Relaxed structures: Ga4AlP3As2

One point defect at a time was put into Ga4AlP3As2: P vacancy (next to 2 Al and 2 Ga); P-on-As antisite. The perfect cell has 30 atoms. Its lattice was held, and the atoms relaxed.

Ga4AlP3As2 (Cm), relaxed in PBE (VASP):
{"group": "Cm", "cell": {"a": 6.854, "b": 19.805, "c": 3.962, "beta": 125.32}, "sites": [["Al", "2a", 0.0069, 0, 0.0068], ["As", "4b", 0.2499, 0.1986, 0.7498], ["Ga", "4b", 0.0069, 0.4034, 0.007], ["Ga", "4b", 0.4898, 0.3038, 0.9897], ["P", "2a", 0.2492, 0, 0.7492], ["P", "4b", 0.2504, 0.4034, 0.7505]]}

A neutral P vacancy (next to 2 Al and 2 Ga) in Ga4AlP3As2 (Cm), 30-atom cell, spin-polarized, relaxed in PBE (VASP):
29
Lattice="-3.9624 0 -5.5925 -7.9248 0 5.5925 -1.9812 9.9026 -2.7963" pbc="T T T"
P -5.929 8.004 -7.02
Ga -7.881 7.976 -5.652
Ga -3.963 8.398 -5.552
Ga -3.978 3.945 -5.527
P -3.948 1.899 -4.224
As -7.92 5.97 -4.197
As -3.948 6.131 -4.247
Ga -5.9 1.927 -2.855
Ga -1.981 1.505 -2.755
Ga -5.911 6.008 -2.777
Ga -9.914 6.027 -2.727
Ga -1.997 5.958 -2.73
As -1.967 3.771 -1.451
P -5.92 0 -1.429
As -9.908 3.937 -1.393
As -5.939 3.933 -1.401
P -9.914 8.018 -1.391
P -5.923 7.964 -1.393
Al -0.062 0 -0.074
Al -7.907 0 -0.043
Ga -3.93 3.895 0.019
Ga -7.942 7.994 -0.039
Al -4.09 0 0.079
Ga -7.933 3.876 0.069
P -7.933 1.885 1.406
P -3.941 1.938 1.404
As -7.927 5.966 1.403
Ga -5.96 1.909 2.757
P -5.958 0 4.199

A neutral P-on-As antisite in Ga4AlP3As2 (Cm), 30-atom cell, relaxed in PBE (VASP):
30
Lattice="-3.9624 0 -5.5925 -7.9248 0 5.5925 -1.9812 9.9026 -2.7963" pbc="T T T"
P -5.947 7.988 -6.988
Ga -7.931 7.988 -5.622
P -3.953 1.923 -4.212
As -7.935 5.962 -4.18
As -3.954 5.962 -4.208
Ga -5.937 1.924 -2.844
Al -9.901 9.897 -2.827
Ga -9.911 5.949 -2.706
Ga -5.938 6.008 -2.748
Ga -1.982 6.018 -2.741
P -9.905 0.018 -1.393
P -5.942 0.007 -1.397
P -1.984 0.005 -1.39
P -9.908 3.928 -1.395
As -5.952 3.933 -1.394
As -1.971 3.934 -1.399
P -9.905 7.965 -1.402
P -5.942 7.986 -1.404
Al -3.968 0.006 -0.031
Ga -11.837 3.887 0.014
Ga -7.978 3.886 0.017
Ga -11.886 7.992 -0.036
Ga -7.92 7.993 -0.032
Ga -3.959 3.888 0.061
P -7.924 1.925 1.394
P -3.972 1.922 1.409
As -7.924 5.956 1.399
Ga -9.905 1.914 2.754
Ga -5.948 1.97 2.79
Al -7.925 -0.001 5.557
